Relaxed structures from a DFT study of interstitial Mo in MgF2 (P42/mnm)

They can include metastable forms and reference structures, such as a clean host or a free molecule. Learned potentials proposed many of the starting structures, and made any amorphous part.

A periodic cell (F52Mg26Mo, net moment 2 μB), relaxed in HSE06:
79
Lattice="9.2388 0 -3.0447 0 4.6194 -9.1341 4.6194 9.2388 0" pbc="T T T"
Mg 6.932 6.983 -10.658
F 8.252 9.977 -10.723
Mg 11.569 11.504 -10.657
F 10.304 13.001 -10.718
F 8.196 5.486 -10.595
F 10.252 8.507 -10.593
F 8.188 12.13 -9.472
F 3.209 7.858 -9.167
Mg 4.908 4.546 -9.115
Mo 2.335 4.626 -9.125
Mg 9.242 4.67 -9.113
F 6.054 6.074 -9.127
F 10.639 6.076 -9.115
F 7.862 7.851 -9.128
Mg 4.631 9.243 -9.136
Mg 9.23 9.288 -9.125
F 6.055 10.627 -9.105
F 10.633 10.701 -9.11
F 12.485 12.457 -9.132
F 1.078 6.349 -8.799
F 0.906 3.81 -7.62
F 8.336 5.545 -7.607
Mg 11.529 6.947 -7.594
Mg 6.949 6.96 -7.595
F 10.124 8.343 -7.615
F 5.545 8.351 -7.607
F 3.729 10.139 -7.613
F 8.346 10.159 -7.586
F 13.009 10.184 -7.612
Mg 11.602 11.537 -7.594
Mg 7 11.553 -7.611
F 5.598 3.721 -7.539
Mg 2.382 7.109 -7.505
F 3.911 5.884 -7.366
F 3.242 3.237 -6.062
F 7.852 3.227 -6.079
Mg 9.238 4.626 -6.097
Mg 4.629 4.674 -6.058
F 6.127 5.987 -6.07
F 10.637 6.009 -6.091
F 7.866 7.858 -6.091
F 12.377 7.88 -6.112
Mg 9.265 9.241 -6.085
Mg 4.669 9.27 -6.082
F 10.649 10.64 -6.103
F 6.041 10.682 -6.115
F 3.2 7.981 -5.972
Mg 2.322 2.315 -4.57
Mg 6.9 2.33 -4.587
F 0.921 3.726 -4.574
F 5.493 3.682 -4.569
F 10.156 3.708 -4.596
F 8.38 5.523 -4.566
Mg 6.974 6.92 -4.587
Mg 11.553 6.907 -4.587
F 5.569 8.323 -4.607
F 10.166 8.322 -4.575
F 8.342 10.141 -4.563
F 12.901 10.146 -4.646
F 3.695 5.545 -4.529
F 6.065 5.885 -3.165
Mg 8.966 0.086 -3.066
F 1.402 1.392 -3.077
F 7.87 3.166 -3.071
Mg 4.595 4.597 -3.055
Mg 9.274 4.577 -3.056
F 10.64 6.015 -3.054
F 7.864 7.791 -3.066
F 12.446 7.792 -3.055
Mg 4.636 9.193 -3.078
Mg 9.261 9.196 -3.07
F 6.017 1.41 -3.05
F 3.222 3.185 -3.023
F 5.36 7.984 -1.77
Mg 6.885 6.754 -1.632
F 3.736 0.819 -1.52
Mg 2.263 2.315 -1.527
F 5.534 3.728 -1.524
F 3.718 5.517 -1.53

A periodic cell (F52Mg26Mo, charge -2), relaxed in HSE06:
79
Lattice="9.2388 0 -3.0447 0 4.6194 -9.1341 4.6194 9.2388 0" pbc="T T T"
F 10.453 13.053 -10.918
F 8.226 5.523 -10.651
Mg 6.96 6.987 -10.672
F 8.308 10.044 -10.722
F 10.186 8.351 -10.627
Mg 11.82 11.603 -10.628
F 8.583 12.266 -9.47
Mg 9.473 4.652 -9.317
F 3.209 7.794 -9.152
Mg 4.611 9.139 -9.151
F 6.022 10.453 -9.161
F 10.755 10.622 -9.163
Mg 5.303 4.347 -9.089
Mo 2.44 4.628 -9.085
F 6.079 6.095 -9.145
F 7.874 7.873 -9.132
Mg 9.25 9.323 -9.135
F 10.54 6.238 -8.951
F 7.214 3.594 -8.916
F 3.632 9.922 -7.658
F 12.961 10.167 -7.659
F 3.969 5.614 -7.611
F 8.362 5.565 -7.634
Mg 2.241 6.813 -7.594
Mg 6.982 6.938 -7.598
Mg 11.571 7.038 -7.574
F 5.554 8.271 -7.611
F 10.198 8.454 -7.577
F 8.333 10.179 -7.626
Mg 6.512 11.772 -7.588
Mg 11.516 11.504 -7.545
F 5.47 3.575 -7.308
F 4.482 12.096 -7.014
Mg 9.235 4.661 -6.157
F 7.892 3.194 -6.075
F 6.068 6.012 -6.052
F 10.629 6.082 -6.115
F 3.26 7.804 -6.08
F 7.849 7.845 -6.068
Mg 4.644 9.193 -6.124
Mg 9.18 9.309 -6.109
Mg 4.534 4.641 -6.041
F 6.114 10.491 -6.035
F 10.658 10.618 -6.026
F 3.255 3.196 -5.9
F 10.247 3.884 -4.67
Mg 2.304 2.292 -4.564
Mg 6.938 2.353 -4.563
F 0.899 3.72 -4.596
F 8.345 5.523 -4.578
Mg 11.511 6.903 -4.577
F 5.521 8.312 -4.566
F 10.147 8.336 -4.63
F 12.869 10.108 -4.618
F 5.577 3.784 -4.525
F 3.719 5.601 -4.519
Mg 6.945 6.922 -4.525
F 8.325 10.129 -4.537
F 12.518 7.78 -3.202
F 1.351 1.491 -3.08
F 6.031 1.471 -3.083
F 7.889 3.23 -3.072
F 3.238 3.265 -3.085
Mg 9.326 4.608 -3.061
F 7.919 7.792 -3.064
Mg 9.281 9.231 -3.078
Mg 4.622 9.292 -3.078
Mg 9.128 0.017 -3.027
Mg 4.637 4.659 -3.039
F 6.032 6.047 -2.991
F 10.673 6.04 -3.015
F 3.256 7.856 -3.021
F 3.767 0.977 -1.669
F 5.684 8.461 -1.724
Mg 2.336 2.392 -1.584
F 5.518 3.681 -1.563
F 3.676 5.482 -1.532
Mg 7.007 6.917 -1.404
F 1.057 1.782 -0.261

A periodic cell (F52Mg26Mo, charge -1, net moment 1 μB), relaxed in HSE06:
79
Lattice="9.2388 0 -3.0447 0 4.6194 -9.1341 4.6194 9.2388 0" pbc="T T T"
Mg 9.145 4.631 -12.11
F 10.433 13.026 -10.904
Mg 6.954 6.993 -10.667
F 8.316 10.029 -10.728
Mg 11.826 11.593 -10.657
F 8.271 5.547 -10.618
F 10.181 8.361 -10.607
F 8.552 12.192 -9.428
Mo 2.495 4.646 -9.156
Mg 4.627 9.184 -9.151
F 6.037 10.542 -9.183
F 10.749 10.651 -9.156
Mg 5.311 4.295 -9.108
Mg 9.226 4.634 -9.142
F 6.078 6.056 -9.132
F 3.229 7.808 -9.136
F 7.856 7.878 -9.124
Mg 9.239 9.336 -9.126
F 10.584 6.084 -9.029
F 7.304 3.586 -8.909
F 3.85 5.552 -7.615
F 8.344 5.588 -7.588
Mg 2.241 6.885 -7.597
Mg 6.956 6.962 -7.596
Mg 11.544 6.991 -7.597
F 5.543 8.293 -7.619
F 10.166 8.411 -7.609
F 3.669 9.965 -7.631
F 8.308 10.195 -7.61
F 12.97 10.158 -7.642
Mg 6.572 11.706 -7.571
Mg 11.535 11.486 -7.528
F 5.48 3.579 -7.327
F 4.562 12.215 -7.124
F 7.883 3.197 -6.061
Mg 9.226 4.657 -6.111
F 6.035 6.019 -6.072
F 10.624 6.062 -6.122
F 3.236 7.796 -6.087
F 7.834 7.854 -6.072
Mg 4.638 9.176 -6.097
Mg 9.188 9.29 -6.115
F 3.138 3.262 -5.993
Mg 4.55 4.632 -6.03
F 6.079 10.504 -6.029
F 10.669 10.598 -6.029
Mg 2.292 2.3 -4.572
Mg 6.952 2.333 -4.556
F 0.839 3.692 -4.571
F 10.241 3.873 -4.645
F 8.339 5.527 -4.563
Mg 11.516 6.908 -4.593
F 10.143 8.329 -4.638
F 12.917 10.107 -4.59
F 8.342 10.17 -4.57
F 5.554 3.749 -4.534
F 3.724 5.596 -4.534
Mg 6.946 6.924 -4.547
F 5.527 8.308 -4.547
F 12.515 7.801 -3.211
F 6.067 1.448 -3.069
F 1.371 1.475 -3.061
F 7.898 3.223 -3.067
F 3.211 3.309 -3.124
Mg 9.329 4.608 -3.055
F 7.922 7.807 -3.074
Mg 9.294 9.249 -3.104
Mg 4.636 9.271 -3.051
Mg 4.639 4.664 -3.046
F 6.039 6.047 -3.012
F 10.693 6.034 -3.015
F 3.253 7.847 -3.042
F 3.782 1.053 -1.745
Mg 2.354 2.442 -1.603
F 5.521 3.698 -1.555
F 5.728 8.447 -1.635
F 3.689 5.493 -1.53
Mg 7.053 6.882 -1.486
F 1.123 1.781 -0.208

A periodic cell (F52Mg26Mo, charge -1, net moment 3 μB), relaxed in HSE06:
79
Lattice="9.2388 0 -3.0447 0 4.6194 -9.1341 4.6194 9.2388 0" pbc="T T T"
Mg 9.221 4.729 -12.118
F 10.558 13.067 -10.993
F 8.229 9.912 -10.781
Mg 6.939 6.983 -10.672
Mg 11.878 11.607 -10.705
F 8.272 5.541 -10.611
F 10.198 8.478 -10.562
F 8.66 12.081 -9.768
Mg 5.367 4.191 -9.208
F 6.036 10.542 -9.194
Mg 9.201 4.64 -9.114
F 6.054 6.01 -9.132
F 10.537 6.108 -9.052
F 3.218 7.837 -9.119
F 7.84 7.866 -9.117
Mg 4.626 9.188 -9.15
Mg 9.207 9.387 -9.138
F 10.76 10.679 -9.149
F 7.37 3.546 -8.933
Mo 2.658 4.603 -8.925
F 8.319 5.577 -7.583
Mg 6.929 6.945 -7.609
Mg 2.174 7.001 -7.597
Mg 11.527 6.996 -7.604
F 5.529 8.289 -7.61
F 10.145 8.434 -7.619
F 3.715 10.008 -7.614
F 8.28 10.215 -7.608
F 12.983 10.152 -7.609
Mg 11.55 11.479 -7.524
Mg 6.631 11.601 -7.539
F 5.47 3.599 -7.381
F 3.686 5.655 -7.385
F 4.675 12.296 -7.181
F 7.875 3.199 -6.06
Mg 9.225 4.669 -6.113
F 6.019 6.003 -6.083
F 10.601 6.103 -6.13
F 7.824 7.842 -6.093
F 3.193 7.857 -6.059
Mg 4.63 9.168 -6.072
Mg 9.181 9.279 -6.114
Mg 4.553 4.604 -6.008
F 6.061 10.491 -5.991
F 10.647 10.611 -6.039
F 3.157 3.222 -5.949
F 10.29 3.934 -4.693
Mg 6.944 2.316 -4.56
F 0.843 3.7 -4.564
F 8.327 5.507 -4.567
Mg 6.938 6.898 -4.574
Mg 11.534 6.92 -4.593
F 10.159 8.337 -4.648
F 8.323 10.147 -4.574
F 12.925 10.082 -4.606
Mg 2.283 2.291 -4.53
F 5.547 3.741 -4.532
F 3.689 5.573 -4.52
F 5.531 8.291 -4.537
F 10.164 2.026 -3.195
F 12.623 7.804 -3.249
F 6.03 1.46 -3.078
F 7.851 3.217 -3.084
F 3.212 3.263 -3.081
Mg 9.34 4.559 -3.079
F 7.908 7.788 -3.133
Mg 9.279 9.234 -3.115
F 1.353 1.461 -3.027
Mg 4.612 4.636 -3.04
F 10.71 6.046 -3.017
F 5.99 6.051 -3.038
F 3.277 7.832 -3.045
Mg 4.672 9.23 -3.024
F 3.732 0.993 -1.745
Mg 2.312 2.405 -1.541
F 5.512 3.69 -1.542
F 3.686 5.49 -1.529
Mg 7.054 6.811 -1.547
F 5.883 8.477 -1.526

A periodic cell (F52Mg26Mo, charge +6), relaxed in DD-RSH-CAM:
79
Lattice="9.2388 0 -3.0447 0 4.6194 -9.1341 4.6194 9.2388 0" pbc="T T T"
F 10.47 13.123 -10.834
F 10.209 8.447 -10.742
Mg 11.559 11.27 -10.688
Mg 6.983 7.234 -10.639
F 8.383 10.003 -10.586
F 8.008 5.373 -10.487
F 10.684 6.121 -9.325
F 1.389 6.063 -9.195
F 5.962 6.396 -9.16
F 3.264 7.728 -9.181
F 12.44 12.449 -9.195
Mo 2.314 4.525 -9.15
Mg 6.536 4.633 -9.121
Mg 9.369 4.749 -9.08
F 7.99 7.828 -9.111
Mg 4.626 9.249 -9.135
Mg 9.402 9.152 -9.1
F 10.638 10.664 -9.129
F 6.051 10.792 -9.099
F 8.01 12.383 -9.098
F 1.234 3.926 -7.87
F 3.331 5.351 -7.908
F 8.065 5.429 -7.81
F 5.654 3.788 -7.676
Mg 6.982 7.145 -7.575
F 10.345 8.306 -7.601
F 5.774 8.683 -7.584
F 3.636 9.891 -7.589
F 8.506 9.94 -7.578
F 12.882 10.107 -7.609
Mg 11.526 11.432 -7.559
Mg 2.409 7.36 -7.476
Mg 6.949 10.832 -7.387
F 3.19 3.044 -6.287
F 7.846 3.217 -6.157
F 5.918 6.132 -6.229
Mg 4.73 4.495 -6.097
Mg 9.1 4.708 -6.128
F 10.559 6.064 -6.144
F 3.418 7.75 -5.993
F 7.957 7.795 -6.029
Mg 9.432 9.147 -6.043
Mg 4.636 9.226 -5.981
F 10.65 10.66 -6.021
F 5.853 10.712 -5.924
F 3.626 5.365 -4.724
Mg 2.316 2.309 -4.563
Mg 6.972 2.447 -4.62
F 5.568 3.731 -4.581
F 0.936 3.831 -4.575
F 10.054 3.897 -4.617
F 8.179 5.541 -4.569
Mg 11.554 6.73 -4.617
Mg 6.829 6.961 -4.641
Mg 2.415 6.879 -4.525
F 5.585 8.454 -4.464
F 8.314 9.999 -4.538
F 12.837 10.08 -4.526
F 10.425 8.437 -4.363
F 5.773 6.081 -3.257
Mg 4.55 4.619 -3.179
F 3.353 3.127 -3.135
F 7.902 3.221 -3.068
Mg 9.188 4.69 -3.094
F 10.559 6.042 -3.08
Mg 9.067 9.008 -3.095
Mg 4.507 9.343 -3.068
Mg 11.938 9.268 -3.074
F 6.082 1.474 -2.984
F 12.546 7.525 -3.033
F 1.413 1.489 -2.883
F 3.332 7.73 -2.947
F 7.75 7.639 -2.831
Mg 2.254 2.799 -1.688
Mg 6.788 6.191 -1.743
F 5.765 4.126 -1.557
F 3.603 5.284 -1.556
F 3.367 0.636 -1.293
F 5.865 8.465 -1.249

A periodic cell (F52Mg26Mo, charge +5, net moment 1 μB), relaxed in DD-RSH-CAM:
79
Lattice="9.2388 0 -3.0447 0 4.6194 -9.1341 4.6194 9.2388 0" pbc="T T T"
F 10.487 13.108 -10.819
F 10.198 8.474 -10.712
Mg 11.548 11.259 -10.699
Mg 6.967 7.213 -10.63
F 8.333 9.983 -10.614
F 8.011 5.359 -10.509
F 10.682 6.131 -9.296
Mg 9.41 4.696 -9.16
F 1.361 6.192 -9.177
F 5.981 6.34 -9.155
F 3.256 7.777 -9.178
F 12.45 12.418 -9.201
Mo 2.312 4.594 -9.149
Mg 6.555 4.596 -9.109
F 7.975 7.821 -9.107
Mg 4.632 9.234 -9.137
Mg 9.351 9.177 -9.088
F 6.02 10.697 -9.103
F 10.617 10.669 -9.126
F 7.927 12.274 -9.069
F 3.377 5.378 -7.902
F 1.254 3.869 -7.775
F 8.099 5.397 -7.842
F 5.686 3.772 -7.646
Mg 6.975 7.116 -7.575
F 10.304 8.334 -7.584
F 5.648 8.501 -7.598
F 3.657 9.937 -7.588
F 8.43 9.967 -7.563
F 12.924 10.109 -7.635
Mg 11.54 11.408 -7.564
Mg 2.38 7.337 -7.508
Mg 7.021 11.139 -7.477
F 3.269 3.122 -6.198
F 7.863 3.191 -6.159
Mg 9.134 4.676 -6.156
F 5.956 6.093 -6.198
F 10.559 6.06 -6.16
Mg 4.738 4.52 -6.076
F 3.375 7.785 -6.012
F 7.947 7.783 -6.029
Mg 4.68 9.218 -6.029
Mg 9.371 9.171 -6.03
F 5.963 10.679 -6.015
F 10.637 10.659 -6.031
F 3.669 5.423 -4.681
Mg 2.321 2.297 -4.567
Mg 6.962 2.443 -4.625
F 5.572 3.735 -4.56
F 0.94 3.798 -4.614
F 10.081 3.872 -4.63
F 8.205 5.513 -4.598
Mg 11.536 6.734 -4.622
Mg 6.857 6.939 -4.618
F 12.812 10.077 -4.551
Mg 2.398 6.904 -4.541
F 5.581 8.417 -4.478
F 8.318 10.032 -4.519
F 10.398 8.449 -4.347
F 5.86 6.057 -3.174
F 3.303 3.154 -3.118
F 7.9 3.183 -3.068
Mg 4.567 4.622 -3.129
Mg 9.178 4.662 -3.103
F 10.543 6.025 -3.087
Mg 4.521 9.322 -3.077
Mg 11.94 9.26 -3.086
F 6.062 1.448 -2.989
F 12.522 7.521 -3.046
F 3.306 7.751 -2.958
Mg 9.074 9.113 -3.024
F 1.377 1.47 -2.936
F 7.794 7.686 -2.874
Mg 2.246 2.691 -1.655
Mg 6.856 6.414 -1.666
F 5.656 3.968 -1.562
F 3.627 5.348 -1.552
F 3.39 0.709 -1.368
F 5.852 8.469 -1.244

A periodic cell (F52Mg26Mo, charge +4, net moment 2 μB), relaxed in DD-RSH-CAM:
79
Lattice="9.2388 0 -3.0447 0 4.6194 -9.1341 4.6194 9.2388 0" pbc="T T T"
F 10.504 13.129 -10.805
F 10.214 8.513 -10.682
Mg 11.551 11.28 -10.699
Mg 6.962 7.232 -10.617
F 8.299 9.997 -10.633
F 8.009 5.383 -10.511
Mg 9.428 4.693 -9.189
F 10.643 6.173 -9.237
F 3.275 7.842 -9.168
F 12.462 12.429 -9.191
Mo 2.329 4.635 -9.132
Mg 6.563 4.605 -9.094
F 1.369 6.315 -9.135
F 6.001 6.346 -9.137
F 7.97 7.849 -9.098
Mg 9.331 9.224 -9.087
Mg 4.637 9.256 -9.136
F 5.999 10.67 -9.104
F 10.629 10.691 -9.117
F 7.906 12.197 -9.138
F 3.403 5.447 -7.776
F 8.109 5.405 -7.841
F 1.231 3.875 -7.735
F 5.713 3.781 -7.63
Mg 6.977 7.131 -7.563
F 10.289 8.386 -7.569
F 5.637 8.495 -7.581
F 3.684 9.993 -7.572
F 8.4 10.001 -7.551
F 12.955 10.106 -7.587
Mg 11.565 11.408 -7.551
Mg 2.364 7.285 -7.539
Mg 7.008 11.225 -7.518
F 3.266 3.151 -6.179
F 7.881 3.204 -6.157
Mg 9.161 4.681 -6.161
F 5.973 6.115 -6.182
F 10.556 6.092 -6.159
Mg 4.676 4.59 -6.125
F 3.339 7.828 -6.03
F 7.957 7.8 -6.022
Mg 4.684 9.233 -6.019
Mg 9.351 9.212 -6.021
F 5.985 10.692 -6.027
F 10.632 10.688 -6.025
F 3.678 5.485 -4.658
Mg 2.327 2.327 -4.568
Mg 6.947 2.484 -4.631
F 0.946 3.813 -4.618
F 5.558 3.787 -4.596
F 10.112 3.892 -4.631
F 8.224 5.506 -4.612
Mg 11.535 6.761 -4.619
Mg 6.89 6.939 -4.591
F 12.8 10.111 -4.551
Mg 2.385 6.953 -4.546
F 5.596 8.407 -4.479
F 8.328 10.079 -4.518
F 10.404 8.487 -4.34
F 3.29 3.2 -3.11
F 7.884 3.2 -3.065
Mg 4.59 4.66 -3.118
Mg 9.182 4.668 -3.095
F 10.544 6.042 -3.084
F 5.935 6.064 -3.107
Mg 11.95 9.287 -3.087
F 1.389 1.501 -2.957
F 6.051 1.463 -2.99
F 12.512 7.546 -3.046
F 3.301 7.777 -2.955
Mg 9.085 9.199 -2.993
Mg 4.597 9.302 -3.014
F 7.869 7.72 -2.944
Mg 2.266 2.668 -1.619
F 5.59 3.899 -1.565
F 3.638 5.398 -1.556
Mg 6.912 6.606 -1.598
F 3.422 0.778 -1.402
F 5.871 8.447 -1.362

A periodic cell (F52Mg26Mo, charge +3, net moment 3 μB), relaxed in DD-RSH-CAM:
79
Lattice="9.2388 0 -3.0447 0 4.6194 -9.1341 4.6194 9.2388 0" pbc="T T T"
F 10.512 13.129 -10.799
F 10.224 8.513 -10.658
F 8.289 9.998 -10.658
Mg 11.553 11.28 -10.698
Mg 6.961 7.232 -10.618
F 8.001 5.382 -10.517
Mg 9.452 4.661 -9.222
F 10.607 6.186 -9.198
F 3.285 7.877 -9.157
F 12.456 12.419 -9.187
Mo 2.326 4.638 -9.135
Mg 6.558 4.598 -9.086
F 6.015 6.344 -9.135
F 1.376 6.376 -9.13
F 7.959 7.862 -9.098
Mg 9.308 9.249 -9.088
Mg 4.637 9.256 -9.136
F 5.989 10.635 -9.114
F 10.634 10.69 -9.111
F 7.897 12.136 -9.142
F 8.113 5.397 -7.848
F 3.44 5.497 -7.654
F 1.207 3.786 -7.646
F 5.726 3.771 -7.622
Mg 6.979 7.126 -7.56
Mg 2.365 7.228 -7.552
F 10.265 8.408 -7.56
F 5.622 8.471 -7.572
F 3.706 10.021 -7.56
F 12.97 10.089 -7.557
F 8.368 10.012 -7.542
Mg 6.979 11.283 -7.534
Mg 11.581 11.397 -7.544
F 7.888 3.2 -6.154
Mg 4.619 4.634 -6.17
Mg 9.185 4.661 -6.166
F 5.991 6.113 -6.177
F 10.549 6.098 -6.158
F 3.277 3.14 -6.145
F 7.964 7.794 -6.024
F 3.308 7.852 -6.03
Mg 4.684 9.226 -6.008
Mg 9.328 9.231 -6.016
F 5.998 10.67 -6.023
F 10.625 10.692 -6.027
Mg 2.327 2.327 -4.569
Mg 6.932 2.495 -4.638
F 0.944 3.805 -4.621
F 5.543 3.803 -4.625
F 10.145 3.88 -4.639
F 3.67 5.515 -4.648
F 8.248 5.484 -4.622
Mg 11.534 6.766 -4.621
Mg 6.912 6.919 -4.585
Mg 2.362 6.973 -4.552
F 12.787 10.121 -4.559
F 5.604 8.377 -4.489
F 8.33 10.087 -4.516
F 10.4 8.496 -4.333
F 3.276 3.222 -3.114
F 7.879 3.202 -3.071
Mg 9.205 4.644 -3.093
Mg 4.59 4.666 -3.129
F 5.966 6.039 -3.107
F 10.554 6.03 -3.083
Mg 11.955 9.294 -3.096
F 1.378 1.513 -2.993
F 6.057 1.474 -2.995
F 12.498 7.548 -3.047
F 7.905 7.706 -2.983
F 3.283 7.779 -2.96
Mg 9.062 9.231 -2.96
Mg 4.656 9.258 -2.966
Mg 2.295 2.608 -1.603
F 5.569 3.871 -1.577
F 3.652 5.421 -1.565
Mg 6.909 6.664 -1.585
F 3.448 0.867 -1.491
F 5.835 8.395 -1.482

A periodic cell (F52Mg26Mo, charge +2, net moment 2 μB), relaxed in DD-RSH-CAM:
79
Lattice="9.2388 0 -3.0447 0 4.6194 -9.1341 4.6194 9.2388 0" pbc="T T T"
Mg 6.943 7.021 -10.656
F 8.306 10.032 -10.665
F 10.189 12.952 -10.703
F 8.292 5.526 -10.596
F 10.176 8.446 -10.635
Mg 11.539 11.458 -10.644
F 10.665 6.059 -9.195
F 12.45 12.467 -9.158
Mo 2.311 4.624 -9.127
Mg 5.028 4.571 -9.13
Mg 9.242 4.655 -9.089
F 6.071 6.106 -9.129
F 1.23 6.351 -9.137
F 3.229 7.834 -9.133
F 7.866 7.847 -9.129
Mg 4.622 9.24 -9.127
Mg 9.267 9.23 -9.1
F 6.014 10.647 -9.122
F 10.624 10.68 -9.098
F 8.01 12.129 -9.117
F 0.994 3.763 -7.702
F 3.628 5.484 -7.704
F 5.579 3.733 -7.551
F 8.321 5.544 -7.618
Mg 6.971 6.992 -7.587
F 10.197 8.324 -7.606
F 5.552 8.372 -7.607
F 8.347 10.021 -7.561
F 3.71 10.101 -7.594
F 12.973 10.141 -7.61
Mg 11.595 11.522 -7.587
Mg 2.309 7.162 -7.533
Mg 6.965 11.301 -7.535
F 3.205 3.18 -6.148
F 7.839 3.212 -6.081
Mg 4.628 4.603 -6.052
Mg 9.187 4.664 -6.102
F 10.626 6.035 -6.11
F 5.98 6.057 -6.12
F 7.857 7.825 -6.055
Mg 4.641 9.225 -6.064
Mg 9.295 9.195 -6.063
F 10.642 10.647 -6.084
F 3.266 7.838 -6.039
F 6.006 10.63 -6.04
Mg 2.312 2.31 -4.56
Mg 6.887 2.337 -4.578
F 0.908 3.733 -4.574
F 5.509 3.718 -4.555
F 10.135 3.837 -4.604
F 3.693 5.501 -4.587
F 8.285 5.535 -4.559
Mg 6.914 6.939 -4.581
Mg 11.51 6.868 -4.578
F 12.902 10.126 -4.614
Mg 2.33 6.921 -4.539
F 10.161 8.315 -4.548
F 5.55 8.359 -4.533
F 8.335 10.126 -4.547
F 3.237 3.229 -3.08
F 7.857 3.18 -3.067
Mg 4.602 4.635 -3.055
Mg 9.215 4.629 -3.065
F 5.977 6.022 -3.082
Mg 9.24 9.205 -3.076
Mg 4.615 9.257 -3.068
F 1.419 1.44 -2.972
F 6.032 1.393 -3.007
F 10.616 6.012 -3.036
F 3.263 7.802 -3
F 7.817 7.801 -2.969
F 12.411 7.753 -3.036
Mg 13.455 9.288 -3.035
Mg 2.278 2.557 -1.584
Mg 6.934 6.696 -1.588
F 5.534 3.758 -1.527
F 3.691 5.487 -1.513
F 3.63 0.858 -1.419
F 5.616 8.376 -1.415

A periodic cell (F52Mg26Mo, charge +1, net moment 1 μB), relaxed in DD-RSH-CAM:
79
Lattice="9.2388 0 -3.0447 0 4.6194 -9.1341 4.6194 9.2388 0" pbc="T T T"
F 10.326 12.967 -10.79
F 8.293 10.002 -10.712
Mg 11.595 11.476 -10.668
Mg 6.908 7.01 -10.647
F 10.21 8.485 -10.603
F 8.177 5.52 -10.524
F 8.229 12.164 -9.39
Mg 4.989 4.478 -9.219
Mo 2.326 4.622 -9.135
Mg 9.225 4.665 -9.072
F 6.016 6.075 -9.12
F 10.607 6.092 -9.098
F 3.203 7.803 -9.133
F 7.843 7.854 -9.122
Mg 4.632 9.243 -9.136
Mg 9.242 9.273 -9.118
F 6.061 10.683 -9.138
F 10.648 10.694 -9.121
F 12.469 12.447 -9.133
F 1.035 6.321 -8.88
F 5.572 3.742 -7.575
F 0.884 3.844 -7.621
F 3.584 5.544 -7.568
F 8.311 5.528 -7.583
Mg 11.556 6.946 -7.58
Mg 6.948 6.964 -7.602
F 5.546 8.364 -7.619
F 10.174 8.368 -7.61
F 3.741 10.115 -7.61
F 8.336 10.12 -7.591
F 12.99 10.135 -7.603
Mg 6.95 11.457 -7.578
Mg 11.599 11.525 -7.595
Mg 2.271 7.089 -7.513
F 3.212 3.204 -6.115
F 7.856 3.205 -6.086
Mg 4.605 4.64 -6.083
Mg 9.234 4.633 -6.088
F 10.643 6.035 -6.09
F 5.997 6.056 -6.113
F 7.859 7.832 -6.091
Mg 4.653 9.231 -6.072
Mg 9.269 9.233 -6.093
F 6.017 10.662 -6.083
F 10.647 10.662 -6.096
F 3.247 7.857 -6.036
Mg 2.322 2.314 -4.569
Mg 6.903 2.342 -4.587
F 0.918 3.733 -4.561
F 5.513 3.732 -4.579
F 10.167 3.746 -4.59
F 3.692 5.517 -4.572
F 8.329 5.499 -4.572
Mg 6.947 6.921 -4.601
Mg 11.555 6.903 -4.58
F 10.192 8.339 -4.599
F 5.572 8.35 -4.565
F 8.346 10.134 -4.575
F 12.93 10.124 -4.607
F 3.247 3.205 -3.055
F 7.855 3.173 -3.061
Mg 4.611 4.636 -3.066
Mg 9.261 4.593 -3.063
F 6.017 6.01 -3.101
F 10.66 6.013 -3.06
F 7.896 7.775 -3.084
F 12.486 7.792 -3.062
Mg 4.659 9.227 -3.054
Mg 9.278 9.201 -3.109
Mg 8.893 0.151 -2.962
F 1.432 1.424 -3.022
F 6.034 1.419 -3.049
F 3.267 7.811 -3.024
Mg 2.314 2.41 -1.56
Mg 6.993 6.778 -1.624
F 5.68 8.322 -1.569
F 3.76 0.786 -1.516
F 5.522 3.752 -1.527
F 3.718 5.503 -1.519

A periodic cell (F52Mg26Mo), relaxed in DD-RSH-CAM:
79
Lattice="9.2388 0 -3.0447 0 4.6194 -9.1341 4.6194 9.2388 0" pbc="T T T"
F 10.379 12.997 -10.805
Mg 6.896 6.988 -10.652
F 8.275 9.971 -10.735
Mg 11.606 11.498 -10.664
F 10.23 8.516 -10.582
F 8.118 5.486 -10.508
F 8.272 12.197 -9.591
Mg 4.929 4.49 -9.247
Mo 2.318 4.63 -9.131
Mg 9.213 4.69 -9.053
F 5.993 6.082 -9.113
F 7.833 7.847 -9.119
F 3.191 7.869 -9.126
Mg 4.632 9.243 -9.135
Mg 9.22 9.297 -9.126
F 6.072 10.619 -9.146
F 10.647 10.704 -9.124
F 12.469 12.446 -9.108
F 10.577 6.129 -9.034
F 0.985 6.288 -8.67
F 5.561 3.75 -7.592
F 8.301 5.524 -7.552
Mg 6.929 6.954 -7.603
Mg 11.551 6.964 -7.57
F 5.527 8.348 -7.607
F 10.151 8.392 -7.606
F 3.751 10.138 -7.606
F 12.989 10.147 -7.596
F 8.329 10.18 -7.613
Mg 11.587 11.538 -7.596
Mg 6.92 11.567 -7.611
F 0.853 3.851 -7.518
Mg 2.294 7.092 -7.5
F 3.562 5.612 -7.423
F 3.23 3.196 -6.058
F 7.858 3.201 -6.082
Mg 4.582 4.641 -6.086
Mg 9.262 4.606 -6.072
F 6.009 6.039 -6.106
F 10.651 6.03 -6.074
F 7.853 7.836 -6.107
Mg 4.657 9.254 -6.071
Mg 9.242 9.26 -6.11
F 6.021 10.676 -6.1
F 10.645 10.666 -6.1
F 3.23 7.904 -6.006
Mg 2.322 2.314 -4.57
Mg 6.917 2.329 -4.586
F 0.918 3.741 -4.55
F 5.515 3.72 -4.585
F 10.175 3.685 -4.569
F 8.353 5.474 -4.576
Mg 6.952 6.903 -4.611
Mg 11.575 6.912 -4.579
F 5.572 8.341 -4.59
F 10.202 8.342 -4.63
F 8.347 10.126 -4.588
F 12.942 10.118 -4.59
F 3.693 5.526 -4.547
F 1.416 1.431 -3.083
F 6.034 1.42 -3.074
F 7.856 3.163 -3.058
Mg 4.607 4.614 -3.067
Mg 9.283 4.57 -3.056
F 6.034 5.962 -3.132
F 10.67 6.02 -3.063
F 7.927 7.737 -3.146
F 12.507 7.787 -3.067
Mg 4.683 9.226 -3.051
Mg 9.29 9.177 -3.129
F 3.244 3.191 -3.04
F 3.256 7.828 -3.031
Mg 8.951 0.14 -2.933
F 5.704 8.255 -1.715
F 3.791 0.774 -1.62
Mg 6.97 6.774 -1.638
Mg 2.347 2.3 -1.53
F 5.512 3.729 -1.532
F 3.738 5.519 -1.53
